Relaxed structures: Mg2Pd3Sn

In Mg2Pd3Sn, every Sn atom was replaced by Ga or Sb. Each began in the structure of Mg2Pd3Sn, and the atoms and the lattice relaxed within its symmetry.

Mg2Pd3Sn (P-3m1), relaxed in PBEsol+SOC (VASP):
{"group": "P-3m1", "cell": {"a": 4.512, "c": 5.498}, "sites": [["Mg", "2d", "1/3", "2/3", 0.1605], ["Pd", "1a", 0, 0, 0], ["Pd", "2d", "1/3", "2/3", 0.6652], ["Sn", "1b", 0, 0, 0.5]]}

Mg2Pd3Sn (P-3m1), relaxed in r2SCAN+D3(BJ)-ATM (our DFT code):
{"group": "P-3m1", "cell": {"a": 4.518, "c": 5.498}, "sites": [["Mg", "2d", "1/3", "2/3", 0.1623], ["Pd", "1a", 0, 0, 0], ["Pd", "2d", "1/3", "2/3", 0.6682], ["Sn", "1b", 0, 0, 0.5]]}

Mg2Pd3Sn (P-3m1), relaxed in OFR2 (VASP):
{"group": "P-3m1", "cell": {"a": 4.509, "c": 5.494}, "sites": [["Mg", "2d", "1/3", "2/3", 0.1614], ["Pd", "1a", 0, 0, 0], ["Pd", "2d", "1/3", "2/3", 0.6673], ["Sn", "1b", 0, 0, 0.5]]}

Mg2Pd3Sn (P-3m1), relaxed in LDA (SIESTA):
{"group": "P-3m1", "cell": {"a": 4.48, "c": 5.461}, "sites": [["Mg", "2d", "1/3", "2/3", 0.1612], ["Pd", "1a", 0, 0, 0], ["Pd", "2d", "1/3", "2/3", 0.6691], ["Sn", "1b", 0, 0, 0.5]]}

Mg2Pd3Ga (P-3m1), relaxed in PBEsol+SOC (VASP):
{"group": "P-3m1", "cell": {"a": 4.4, "c": 5.352}, "sites": [["Ga", "1b", 0, 0, 0.5], ["Mg", "2d", "1/3", "2/3", 0.1647], ["Pd", "1a", 0, 0, 0], ["Pd", "2d", "1/3", "2/3", 0.6575]]}

Mg2Pd3Ga (P-3m1), relaxed in r2SCAN+D3(BJ)-ATM (our DFT code):
{"group": "P-3m1", "cell": {"a": 4.403, "c": 5.349}, "sites": [["Ga", "1b", 0, 0, 0.5], ["Mg", "2d", "1/3", "2/3", 0.1659], ["Pd", "1a", 0, 0, 0], ["Pd", "2d", "1/3", "2/3", 0.6591]]}

Mg2Pd3Ga (P-3m1), relaxed in OFR2 (VASP):
{"group": "P-3m1", "cell": {"a": 4.394, "c": 5.343}, "sites": [["Ga", "1b", 0, 0, 0.5], ["Mg", "2d", "1/3", "2/3", 0.1643], ["Pd", "1a", 0, 0, 0], ["Pd", "2d", "1/3", "2/3", 0.6577]]}

Mg2Pd3Ga (P-3m1), relaxed in LDA (SIESTA):
{"group": "P-3m1", "cell": {"a": 4.362, "c": 5.305}, "sites": [["Ga", "1b", 0, 0, 0.5], ["Mg", "2d", "1/3", "2/3", 0.1642], ["Pd", "1a", 0, 0, 0], ["Pd", "2d", "1/3", "2/3", 0.6578]]}

Mg2Pd3Sb (P-3m1), relaxed in PBEsol+SOC (VASP):
{"group": "P-3m1", "cell": {"a": 4.526, "c": 5.524}, "sites": [["Mg", "2d", "1/3", "2/3", 0.1593], ["Pd", "1a", 0, 0, 0], ["Pd", "2d", "1/3", "2/3", 0.6661], ["Sb", "1b", 0, 0, 0.5]]}

Mg2Pd3Sb (P-3m1), relaxed in r2SCAN+D3(BJ)-ATM (our DFT code):
{"group": "P-3m1", "cell": {"a": 4.524, "c": 5.538}, "sites": [["Mg", "2d", "1/3", "2/3", 0.161], ["Pd", "1a", 0, 0, 0], ["Pd", "2d", "1/3", "2/3", 0.6701], ["Sb", "1b", 0, 0, 0.5]]}

Mg2Pd3Sb (P-3m1), relaxed in OFR2 (VASP):
{"group": "P-3m1", "cell": {"a": 4.521, "c": 5.527}, "sites": [["Mg", "2d", "1/3", "2/3", 0.1594], ["Pd", "1a", 0, 0, 0], ["Pd", "2d", "1/3", "2/3", 0.6682], ["Sb", "1b", 0, 0, 0.5]]}

Mg2Pd3Sb (P-3m1), relaxed in LDA (SIESTA):
{"group": "P-3m1", "cell": {"a": 4.494, "c": 5.505}, "sites": [["Mg", "2d", "1/3", "2/3", 0.1599], ["Pd", "1a", 0, 0, 0], ["Pd", "2d", "1/3", "2/3", 0.6718], ["Sb", "1b", 0, 0, 0.5]]}

Mg2Pd3Ga (P-3m1), held on the lattice of Mg2Pd3Sn, relaxed in PBEsol+SOC (VASP):
{"group": "P-3m1", "cell": {"a": 4.512, "c": 5.498}, "sites": [["Ga", "1b", 0, 0, 0.5], ["Mg", "2d", "1/3", "2/3", 0.1641], ["Pd", "1a", 0, 0, 0], ["Pd", "2d", "1/3", "2/3", 0.6541]]}

Mg2Pd3Ga (P-3m1), held on the lattice of Mg2Pd3Sn, relaxed in r2SCAN+D3(BJ)-ATM (our DFT code):
{"group": "P-3m1", "cell": {"a": 4.518, "c": 5.497}, "sites": [["Ga", "1b", 0, 0, 0.5], ["Mg", "2d", "1/3", "2/3", 0.1654], ["Pd", "1a", 0, 0, 0], ["Pd", "2d", "1/3", "2/3", 0.656]]}

Mg2Pd3Ga (P-3m1), held on the lattice of Mg2Pd3Sn, relaxed in OFR2 (VASP):
{"group": "P-3m1", "cell": {"a": 4.509, "c": 5.494}, "sites": [["Ga", "1b", 0, 0, 0.5], ["Mg", "2d", "1/3", "2/3", 0.164], ["Pd", "1a", 0, 0, 0], ["Pd", "2d", "1/3", "2/3", 0.6544]]}

Mg2Pd3Ga (P-3m1), held on the lattice of Mg2Pd3Sn, relaxed in LDA (SIESTA):
{"group": "P-3m1", "cell": {"a": 4.48, "c": 5.461}, "sites": [["Ga", "1b", 0, 0, 0.5], ["Mg", "2d", "1/3", "2/3", 0.1637], ["Pd", "1a", 0, 0, 0], ["Pd", "2d", "1/3", "2/3", 0.6546]]}
